Relaxed structures: BaSrHf2O6

In BaSrHf2O6, every Sr atom was replaced by Ca, Sn or Pb. Each began in the structure of BaSrHf2O6, and the atoms and the lattice relaxed within its symmetry.

BaCaHf2O6 (I-42m), held on the lattice of BaSrHf2O6, relaxed in PBE (VASP):
{"group": "I-42m", "cell": {"a": 5.862, "c": 8.376}, "sites": [["Ba", "2a", 0, 0, 0], ["Ca", "2b", 0, 0, 0.5], ["Hf", "4d", 0, 0.5, 0.25], ["O", "4c", 0, 0.5, 0], ["O", "8i", 0.2009, 0.2009, 0.269]]}
